Relaxed structures: Na4TiP2O9

A uniaxial stress strained Na4TiP2O9 along [001]. Positive strain is tensile. Indices refer to the conventional cell of the ordered crystal (Cmme). The atoms and the rest of the lattice relaxed, so that the only stress is the imposed one.

Na4TiP2O9 (Cmme), relaxed in PBEsol:
{"group": "Cmme", "cell": {"a": 7.018, "b": 15.553, "c": 7.607}, "sites": [["Na", "4b", 0.25, 0, 0.5], ["Na", "4e", 0.25, 0.25, 0], ["Na", "8m", 0, 0.1151, 0.2326], ["O", "4g", 0, 0.25, 0.41], ["O", "8m", 0, 0.0237, 0.7109], ["O", "8m", 0, 0.1449, 0.9516], ["O", "16o", 0.1842, 0.1592, 0.6723], ["P", "8m", 0, 0.1191, 0.7583], ["Ti", "4f", 0.25, 0.25, 0.5]]}

Na4TiP2O9 (Cmme), -1% uniaxial strain along [001], relaxed in PBEsol:
{"group": "Cmme", "cell": {"a": 7.031, "b": 15.598, "c": 7.531}, "sites": [["Na", "4b", 0.25, 0, 0.5], ["Na", "4e", 0.25, 0.25, 0], ["Na", "8m", 0, 0.115, 0.2361], ["O", "4g", 0, 0.25, 0.4093], ["O", "8m", 0, 0.0241, 0.7111], ["O", "8m", 0, 0.145, 0.9545], ["O", "16o", 0.1839, 0.1593, 0.673], ["P", "8m", 0, 0.1192, 0.7595], ["Ti", "4f", 0.25, 0.25, 0.5]]}

Na4TiP2O9 (Cmme), +1% uniaxial strain along [001], relaxed in PBEsol:
{"group": "Cmme", "cell": {"a": 7.005, "b": 15.511, "c": 7.683}, "sites": [["Na", "4b", 0.25, 0, 0.5], ["Na", "4e", 0.25, 0.25, 0], ["Na", "8m", 0, 0.1152, 0.2292], ["O", "4g", 0, 0.25, 0.4107], ["O", "8m", 0, 0.0234, 0.7107], ["O", "8m", 0, 0.1449, 0.9488], ["O", "16o", 0.1845, 0.1592, 0.6717], ["P", "8m", 0, 0.119, 0.7571], ["Ti", "4f", 0.25, 0.25, 0.5]]}

Na4TiP2O9 (Cmme), +2% uniaxial strain along [001], relaxed in PBEsol:
{"group": "Cmme", "cell": {"a": 6.992, "b": 15.473, "c": 7.759}, "sites": [["Na", "4b", 0.25, 0, 0.5], ["Na", "4e", 0.25, 0.25, 0], ["Na", "8m", 0, 0.1151, 0.226], ["O", "4g", 0, 0.25, 0.4114], ["O", "8m", 0, 0.023, 0.7104], ["O", "8m", 0, 0.1448, 0.9461], ["O", "16o", 0.1848, 0.1591, 0.6711], ["P", "8m", 0, 0.119, 0.756], ["Ti", "4f", 0.25, 0.25, 0.5]]}

Na4TiP2O9 (Cmme), +2% uniaxial strain along [001], other dimensions held, relaxed in PBEsol:
{"group": "Cmme", "cell": {"a": 7.018, "b": 15.553, "c": 7.759}, "sites": [["Na", "4b", 0.25, 0, 0.5], ["Na", "4e", 0.25, 0.25, 0], ["Na", "8m", 0, 0.1144, 0.226], ["O", "4g", 0, 0.25, 0.4121], ["O", "8m", 0, 0.0239, 0.71], ["O", "8m", 0, 0.1449, 0.9459], ["O", "16o", 0.1844, 0.1594, 0.671], ["P", "8m", 0, 0.1195, 0.7556], ["Ti", "4f", 0.25, 0.25, 0.5]]}
